Computed properties of Pt4NiGa (Cmmm)

The starting structure is a calculated one from the Alexandria database (agm003733989).

PBEsol: plane-wave DFT (VASP), gave the structure
TM: meta-GGA DFT (VASP), at the PBEsol geometry
r2SCAN: meta-GGA DFT (VASP), at the PBEsol geometry

Computing times, on virtual CPUs of a shared Intel Xeon server
Method | k-points | One run
PBEsol (VASP) | 9×9×9 | 2.1 min on 4 CPUs
TM (VASP) | 9×9×9 | 13 min on 4 CPUs
r2SCAN (VASP) | 9×9×9 | 10 min on 4 CPUs
One run is the wall time to compute the 6-atom cell from scratch, at fixed geometry with those k-points, plus any analysis of its bands, orbitals and charges, which differs between methods.

TM is Tao and Mo's meta-GGA, which comes from an expansion of the density matrix. The density of states is a broadened average over interpolated bands, and can be 20% or more from the value at the Fermi level itself. The spins were started parallel.

The crystal is orthorhombic (Cmmm). Its primitive cell in extended XYZ format, in Å:
6
Lattice="1.9511 -5.5575 0 1.9511 5.5575 0 0 0 3.8741" pbc="T T T"
Ni 0 0 0
Ga 1.951 0 1.937
Pt 1.951 -1.766 0
Pt 1.951 1.766 0
Pt 1.951 -3.815 1.937
Pt 1.951 3.815 1.937

In PBEsol an antiparallel order lies 8 meV per Ni atom lower.

Property | PBEsol | TM | r2SCAN
Formation energy (eV/atom) | −0.330 | n/a | n/a
Spin moment per atom (μB) | 0.11 | 0.19 | 0.21
Volume per atom (Å³) | 14.00 | n/a | n/a
Density of states within 0.4 eV of E_F (states/eV per atom) | 0.85 | 0.72 | 0.62

It has no band gap in PBEsol, and the states at the Fermi level are mainly Pt d and Ni d.